Relaxed structures: In2Al3P2As3

Films of In2Al3P2As3 with (100) faces were cut to different thicknesses. Each has the bulk's composition, and bare surfaces. Indices refer to the conventional cell of the ordered crystal (C2). The in-plane lattice was held at the bulk's, and all atoms relaxed.

The (100) surface of In2Al3P2As3 (C2), 4.5 Å film, relaxed in HSE06:
10
Lattice="9.0904 0 0 0 5.7615 0 0 0 16.6637" pbc="T T F"
P 3.739 3.452 6.616
As 5.258 1.473 6.665
In 7.561 5.599 6.924
As 9.067 1.779 8.332
Al 2.366 2.589 8.289
Al 4.522 5.124 8.332
Al 6.677 2.589 8.374
In 1.482 5.599 9.74
As 3.785 1.473 9.999
P 5.304 3.452 10.048

The (100) surface of In2Al3P2As3 (C2), 4.5 Å film, relaxed in PBEsol:
10
Lattice="9.0745 0 0 0 5.7479 0 0 0 16.6637" pbc="T T F"
P 3.79 3.411 6.601
As 5.261 1.433 6.651
In 7.481 5.532 7.224
As 9.051 1.801 8.332
Al 6.642 2.698 8.306
Al 4.514 5.101 8.332
Al 2.385 2.698 8.357
In 1.546 5.532 9.439
As 3.766 1.433 10.013
P 5.237 3.411 10.063

The (100) surface of In2Al3P2As3 (C2), 4.5 Å film, relaxed in r2SCAN:
10
Lattice="9.0914 0 0 0 5.7617 0 0 0 16.6637" pbc="T T F"
P 3.737 3.447 6.623
As 5.28 1.462 6.664
In 7.526 5.564 7.038
As 9.068 1.755 8.332
Al 2.35 2.649 8.33
Al 6.694 2.649 8.334
Al 4.522 5.132 8.332
In 1.518 5.564 9.626
As 3.764 1.462 10
P 5.307 3.447 10.041

The (100) surface of In2Al3P2As3 (C2), 9.1 Å film, relaxed in HSE06:
20
Lattice="9.0904 0 0 0 5.7615 0 0 0 21.2012" pbc="T T F"
In 8.314 0.822 6.267
P 4.189 3.029 6.912
As 5.704 1.25 7.481
Al 2.198 2.425 7.987
As 9.056 3.509 7.965
Al 4.584 4.899 8.401
Al 7.184 2.304 9.207
As 2.669 0.434 9.254
P 5.644 3.784 10.233
In 0.56 4.91 10.173
P 7.92 0.904 10.968
In 3.914 2.03 11.029
As 1.805 3.315 11.947
Al 6.381 5.185 11.995
Al 8.981 2.018 12.8
As 4.509 0.628 13.236
Al 2.276 5.306 13.214
As 7.86 4.131 13.72
P 0.286 0.148 14.29
In 5.251 3.703 14.934

The (100) surface of In2Al3P2As3 (C2), 9.1 Å film, relaxed in PBEsol:
20
Lattice="9.0745 0 0 0 5.7479 0 0 0 21.2012" pbc="T T F"
In 8.57 0.637 6.711
P 4.212 3.036 6.892
As 5.74 1.244 7.417
Al 2.224 2.471 8.004
As 9.047 3.544 8.025
Al 4.598 4.915 8.374
As 2.647 0.427 9.223
Al 7.148 2.305 9.2
P 5.636 3.81 10.221
In 0.56 4.914 10.247
P 7.905 0.936 10.98
In 3.907 2.041 10.954
As 1.819 3.301 11.978
Al 6.393 5.179 12.001
Al 8.943 2.041 12.827
As 4.494 0.67 13.177
Al 2.243 5.345 13.197
As 7.801 4.118 13.784
P 0.254 0.162 14.309
In 4.971 3.511 14.49

The (100) surface of In2Al3P2As3 (C2), 9.1 Å film, relaxed in r2SCAN:
20
Lattice="9.0914 0 0 0 5.7617 0 0 0 21.2012" pbc="T T F"
In 8.357 0.797 6.32
P 4.195 3.034 6.9
As 5.724 1.243 7.466
Al 2.197 2.426 7.963
As 9.056 3.509 7.97
Al 4.587 4.904 8.393
As 2.671 0.443 9.239
Al 7.181 2.305 9.206
P 5.644 3.791 10.231
In 0.571 4.917 10.172
P 7.922 0.91 10.97
In 3.904 2.036 11.029
As 1.804 3.324 11.962
Al 6.385 5.186 11.996
Al 8.979 2.024 12.809
As 4.51 0.628 13.231
Al 2.277 5.306 13.239
As 7.842 4.124 13.735
P 0.28 0.153 14.301
In 5.209 3.678 14.881

The (100) surface of In2Al3P2As3 (C2), 13.6 Å film, relaxed in HSE06:
30
Lattice="9.0904 0 0 0 5.7615 0 0 0 25.7388" pbc="T T F"
In 8.344 0.893 6.271
P 4.237 3.091 6.876
As 5.753 1.316 7.484
Al 2.212 2.488 7.902
As 9.043 3.506 7.991
Al 4.626 4.975 8.352
As 2.682 0.513 9.161
Al 7.202 2.289 9.3
In 0.625 4.988 10.11
P 5.624 3.828 10.185
In 3.728 2.233 10.963
P 8.014 0.857 11.08
As 1.71 3.589 12.039
Al 6.398 5.125 11.984
As 4.498 0.625 12.869
Al 9.043 2.09 12.869
As 7.286 3.589 13.7
Al 2.598 5.125 13.755
P 0.982 0.857 14.659
In 5.268 2.233 14.776
P 3.372 3.828 15.553
In 8.37 4.988 15.629
Al 1.794 2.289 16.439
As 6.314 0.513 16.578
Al 4.37 4.975 17.387
As 9.043 3.506 17.748
Al 6.784 2.488 17.837
As 3.243 1.316 18.255
P 4.759 3.091 18.863
In 0.651 0.893 19.468

The (100) surface of In2Al3P2As3 (C2), 13.6 Å film, relaxed in PBEsol:
30
Lattice="9.0745 0 0 0 5.7479 0 0 0 25.7388" pbc="T T F"
In 8.551 0.683 6.671
P 4.258 3.093 6.866
As 5.781 1.306 7.445
Al 2.233 2.531 7.928
As 9.021 3.527 8.017
Al 4.63 4.98 8.344
As 2.671 0.516 9.158
Al 7.17 2.289 9.304
In 0.616 4.99 10.14
P 5.609 3.837 10.19
In 3.722 2.239 10.945
P 7.992 0.877 11.088
As 1.714 3.587 12.042
Al 6.385 5.127 11.991
As 4.49 0.648 12.869
Al 9.027 2.096 12.869
As 7.266 3.587 13.697
Al 2.595 5.127 13.748
P 0.988 0.877 14.651
In 5.258 2.239 14.793
P 3.371 3.837 15.549
In 8.364 4.99 15.599
Al 1.81 2.289 16.435
As 6.309 0.516 16.58
Al 4.35 4.98 17.395
As 9.033 3.527 17.722
Al 6.747 2.531 17.81
As 3.199 1.306 18.293
P 4.722 3.093 18.873
In 0.429 0.683 19.068

The (100) surface of In2Al3P2As3 (C2), 13.6 Å film, relaxed in r2SCAN:
30
Lattice="9.0914 0 0 0 5.7617 0 0 0 25.7388" pbc="T T F"
In 8.385 0.838 6.324
P 4.242 3.096 6.865
As 5.772 1.306 7.471
Al 2.212 2.489 7.884
As 9.045 3.51 7.99
Al 4.627 4.981 8.344
As 2.684 0.522 9.154
Al 7.203 2.293 9.294
In 0.631 4.992 10.108
P 5.627 3.834 10.181
In 3.726 2.239 10.966
P 8.016 0.865 11.079
As 1.71 3.596 12.045
Al 6.399 5.131 11.98
As 4.498 0.623 12.869
Al 9.044 2.097 12.869
As 7.287 3.596 13.694
Al 2.598 5.131 13.758
P 0.981 0.865 14.66
In 5.271 2.239 14.773
P 3.37 3.834 15.558
In 8.366 4.992 15.631
Al 1.794 2.293 16.445
As 6.313 0.522 16.585
Al 4.37 4.981 17.394
As 9.043 3.51 17.749
Al 6.785 2.489 17.855
As 3.225 1.306 18.268
P 4.755 3.096 18.874
In 0.612 0.838 19.414

The (100) surface of In2Al3P2As3 (C2), 18.2 Å film, relaxed in HSE06:
40
Lattice="9.0904 0 0 0 5.7615 0 0 0 30.2763" pbc="T T F"
In 8.385 0.863 6.308
P 4.239 3.111 6.846
As 5.761 1.335 7.459
Al 2.218 2.523 7.889
As 9.057 3.558 8.009
Al 4.623 4.997 8.324
As 2.684 0.544 9.143
Al 7.205 2.323 9.276
In 0.646 5.029 10.139
P 5.612 3.844 10.156
In 3.732 2.235 10.965
P 8.01 0.905 11.065
Al 6.381 5.163 11.934
As 1.752 3.624 12.062
Al 9.066 2.141 12.842
As 4.484 0.617 12.882
As 7.301 3.666 13.638
Al 2.618 5.097 13.855
P 0.955 0.87 14.622
In 5.332 2.289 14.692
In 8.186 5.17 15.584
P 3.472 3.751 15.654
Al 1.809 2.216 16.422
As 6.216 0.785 16.638
As 9.033 3.498 17.394
Al 4.451 5.022 17.434
As 2.675 0.743 18.214
Al 7.137 2.282 18.343
P 5.507 3.786 19.211
In 0.695 5.115 19.311
P 7.905 0.964 20.12
In 3.781 2.148 20.137
Al 6.312 5.203 21.001
As 1.743 3.425 21.134
Al 8.895 2.116 21.952
As 4.46 0.678 22.267
Al 2.209 5.404 22.387
As 7.757 4.216 22.818
P 0.188 0.23 23.431
In 5.132 3.744 23.968

The (100) surface of In2Al3P2As3 (C2), 18.2 Å film, relaxed in PBEsol:
40
Lattice="9.0745 0 0 0 5.7479 0 0 0 30.2763" pbc="T T F"
In 8.584 0.694 6.696
P 4.259 3.107 6.843
As 5.788 1.32 7.422
Al 2.239 2.56 7.921
As 9.038 3.574 8.05
Al 4.628 4.996 8.322
As 2.669 0.537 9.14
Al 7.173 2.315 9.283
P 5.597 3.845 10.166
In 0.636 5.027 10.184
In 3.722 2.234 10.946
P 7.985 0.922 11.081
Al 6.368 5.158 11.947
As 1.758 3.614 12.075
As 4.466 0.627 12.876
Al 9.047 2.142 12.851
As 7.294 3.671 13.65
Al 2.611 5.094 13.86
P 0.949 0.876 14.626
In 5.32 2.295 14.679
In 8.174 5.169 15.597
P 3.47 3.75 15.65
Al 1.809 2.22 16.416
As 6.199 0.797 16.626
As 9.027 3.501 17.4
Al 4.447 5.016 17.425
As 2.662 0.74 18.201
Al 7.126 2.284 18.329
P 5.509 3.796 19.195
In 0.697 5.107 19.33
P 7.896 0.971 20.11
In 3.783 2.153 20.092
Al 6.321 5.189 20.993
As 1.75 3.411 21.136
Al 8.866 2.122 21.954
As 4.456 0.7 22.226
Al 2.181 5.434 22.355
As 7.706 4.194 22.854
P 0.16 0.233 23.433
In 4.91 3.568 23.581

The (100) surface of In2Al3P2As3 (C2), 18.2 Å film, relaxed in r2SCAN:
40
Lattice="9.0914 0 0 0 5.7617 0 0 0 30.2763" pbc="T T F"
In 8.41 0.83 6.346
P 4.237 3.114 6.837
As 5.773 1.324 7.447
Al 2.211 2.521 7.871
As 9.054 3.559 8.009
Al 4.619 5 8.319
As 2.682 0.551 9.138
Al 7.201 2.324 9.27
In 0.647 5.031 10.137
P 5.612 3.849 10.153
In 3.728 2.237 10.968
P 8.008 0.91 11.064
Al 6.381 5.165 11.933
As 1.75 3.628 12.067
Al 9.065 2.145 12.842
As 4.485 0.614 12.882
As 7.302 3.669 13.635
Al 2.62 5.099 13.854
P 0.956 0.874 14.62
In 5.333 2.291 14.691
In 8.186 5.172 15.585
P 3.471 3.755 15.656
Al 1.808 2.218 16.422
As 6.217 0.789 16.641
As 9.034 3.495 17.395
Al 4.454 5.026 17.434
As 2.678 0.747 18.209
Al 7.138 2.284 18.344
P 5.511 3.791 19.212
In 0.7 5.118 19.308
P 7.907 0.968 20.123
In 3.78 2.15 20.139
Al 6.318 5.205 21.006
As 1.745 3.432 21.139
Al 8.9 2.119 21.958
As 4.465 0.678 22.268
Al 2.216 5.402 22.405
As 7.746 4.205 22.829
P 0.19 0.234 23.439
In 5.109 3.711 23.93
